Relaxed structures: Ca2V2O7

A uniaxial stress strained Ca2V2O7 along [010]. Positive strain is tensile. The atoms and the rest of the lattice relaxed, so that the only stress is the imposed one.

Ca2V2O7 (P-1), -1.5% uniaxial strain along [010], relaxed in r2SCAN:
{"group": "P-1", "cell": {"a": 6.666, "b": 6.84, "c": 7.027, "alpha": 86.15, "beta": 63.87, "gamma": 83.34}, "sites": [["Ca", "2i", 0.2306, 0.4409, 0.2363], ["Ca", "2i", 0.2424, 0.8404, 0.8285], ["O", "2i", 0.0337, 0.8981, 0.6295], ["O", "2i", 0.1412, 0.1808, 0.9213], ["O", "2i", 0.1592, 0.4464, 0.6013], ["O", "2i", 0.2497, 0.7829, 0.1725], ["O", "2i", 0.368, 0.5072, 0.8585], ["O", "2i", 0.3935, 0.1265, 0.234], ["O", "2i", 0.45, 0.8013, 0.4381], ["V", "2i", 0.2243, 0.947, 0.3451], ["V", "2i", 0.305, 0.3335, 0.7311]]}

Ca2V2O7 (P-1), -1.5% uniaxial strain along [010], relaxed in PBEsol:
{"group": "P-1", "cell": {"a": 6.642, "b": 6.819, "c": 7.007, "alpha": 85.94, "beta": 63.9, "gamma": 83.05}, "sites": [["Ca", "2i", 0.2328, 0.4444, 0.2372], ["Ca", "2i", 0.2423, 0.8398, 0.8287], ["O", "2i", 0.0347, 0.8981, 0.63], ["O", "2i", 0.1397, 0.1788, 0.9206], ["O", "2i", 0.1571, 0.4476, 0.6018], ["O", "2i", 0.2519, 0.7841, 0.1705], ["O", "2i", 0.3665, 0.5067, 0.8606], ["O", "2i", 0.3935, 0.1293, 0.2349], ["O", "2i", 0.4496, 0.8012, 0.4386], ["V", "2i", 0.2242, 0.9486, 0.3449], ["V", "2i", 0.304, 0.3331, 0.7317]]}

Ca2V2O7 (P-1), +1.5% uniaxial strain along [010], relaxed in r2SCAN:
{"group": "P-1", "cell": {"a": 6.655, "b": 7.014, "c": 7.048, "alpha": 85.55, "beta": 82.11, "gamma": 63.77}, "sites": [["Ca", "2i", 0.2405, 0.2384, 0.4539], ["Ca", "2i", 0.2456, 0.8301, 0.8415], ["O", "2i", 0.0422, 0.6306, 0.9109], ["O", "2i", 0.1396, 0.9216, 0.181], ["O", "2i", 0.1525, 0.6057, 0.4461], ["O", "2i", 0.259, 0.1701, 0.7886], ["O", "2i", 0.3612, 0.8619, 0.5049], ["O", "2i", 0.384, 0.2409, 0.1314], ["O", "2i", 0.4542, 0.4352, 0.7989], ["V", "2i", 0.225, 0.3441, 0.951], ["V", "2i", 0.2997, 0.7361, 0.3333]]}

Ca2V2O7 (P-1), +1.5% uniaxial strain along [010], relaxed in PBEsol:
{"group": "P-1", "cell": {"a": 6.629, "b": 6.993, "c": 7.027, "alpha": 85.37, "beta": 81.83, "gamma": 63.84}, "sites": [["Ca", "2i", 0.2424, 0.2391, 0.4574], ["Ca", "2i", 0.246, 0.8306, 0.8415], ["O", "2i", 0.0435, 0.6313, 0.9119], ["O", "2i", 0.1378, 0.9213, 0.1796], ["O", "2i", 0.1505, 0.606, 0.4473], ["O", "2i", 0.2615, 0.168, 0.7897], ["O", "2i", 0.3599, 0.8637, 0.5047], ["O", "2i", 0.3834, 0.2417, 0.1344], ["O", "2i", 0.4539, 0.4355, 0.799], ["V", "2i", 0.2251, 0.3439, 0.9524], ["V", "2i", 0.2987, 0.7368, 0.333]]}

Ca2V2O7 (P-1), +3% uniaxial strain along [010], relaxed in r2SCAN:
{"group": "P-1", "cell": {"a": 6.646, "b": 7.001, "c": 7.153, "alpha": 85.37, "beta": 81.68, "gamma": 63.72}, "sites": [["Ca", "2i", 0.2438, 0.2391, 0.4576], ["Ca", "2i", 0.2467, 0.8312, 0.8417], ["O", "2i", 0.0449, 0.6315, 0.9165], ["O", "2i", 0.1394, 0.9219, 0.1817], ["O", "2i", 0.1502, 0.6072, 0.4454], ["O", "2i", 0.2622, 0.1696, 0.7899], ["O", "2i", 0.3591, 0.8629, 0.5039], ["O", "2i", 0.3807, 0.2428, 0.1318], ["O", "2i", 0.4552, 0.435, 0.7977], ["V", "2i", 0.2255, 0.3437, 0.9518], ["V", "2i", 0.2982, 0.7378, 0.3331]]}

Ca2V2O7 (P-1), +3% uniaxial strain along [010], relaxed in PBEsol:
{"group": "P-1", "cell": {"a": 6.618, "b": 6.979, "c": 7.131, "alpha": 85.21, "beta": 81.44, "gamma": 63.8}, "sites": [["Ca", "2i", 0.2453, 0.2397, 0.4606], ["Ca", "2i", 0.247, 0.8318, 0.8418], ["O", "2i", 0.0459, 0.6323, 0.9176], ["O", "2i", 0.1378, 0.9217, 0.1803], ["O", "2i", 0.1484, 0.6073, 0.4464], ["O", "2i", 0.2646, 0.1677, 0.7906], ["O", "2i", 0.358, 0.8646, 0.5037], ["O", "2i", 0.3801, 0.2434, 0.1345], ["O", "2i", 0.4547, 0.4354, 0.7977], ["V", "2i", 0.2256, 0.3435, 0.9529], ["V", "2i", 0.2973, 0.7384, 0.3329]]}

Ca2V2O7 (P-1), +3% uniaxial strain along [010], other dimensions held, relaxed in r2SCAN:
{"group": "P-1", "cell": {"a": 6.666, "b": 7.026, "c": 7.153, "alpha": 85.67, "beta": 82.44, "gamma": 63.79}, "sites": [["Ca", "2i", 0.2428, 0.2398, 0.4578], ["Ca", "2i", 0.2467, 0.8307, 0.8413], ["O", "2i", 0.0449, 0.6308, 0.9164], ["O", "2i", 0.1395, 0.9217, 0.1809], ["O", "2i", 0.1517, 0.6074, 0.4432], ["O", "2i", 0.2596, 0.1702, 0.7909], ["O", "2i", 0.3604, 0.8628, 0.5033], ["O", "2i", 0.3804, 0.2435, 0.1326], ["O", "2i", 0.4551, 0.4328, 0.7981], ["V", "2i", 0.2242, 0.3441, 0.9523], ["V", "2i", 0.2992, 0.7374, 0.332]]}

Ca2V2O7 (P-1), +3% uniaxial strain along [010], other dimensions held, relaxed in PBEsol:
{"group": "P-1", "cell": {"a": 6.641, "b": 7.004, "c": 7.131, "alpha": 85.48, "beta": 82.14, "gamma": 63.85}, "sites": [["Ca", "2i", 0.2445, 0.2404, 0.4612], ["Ca", "2i", 0.2471, 0.8312, 0.8414], ["O", "2i", 0.046, 0.6315, 0.9176], ["O", "2i", 0.1379, 0.9214, 0.1796], ["O", "2i", 0.1501, 0.6075, 0.4443], ["O", "2i", 0.262, 0.1682, 0.7917], ["O", "2i", 0.3591, 0.8645, 0.5031], ["O", "2i", 0.3798, 0.2441, 0.1353], ["O", "2i", 0.4546, 0.4331, 0.7982], ["V", "2i", 0.2243, 0.3439, 0.9536], ["V", "2i", 0.2983, 0.738, 0.3318]]}
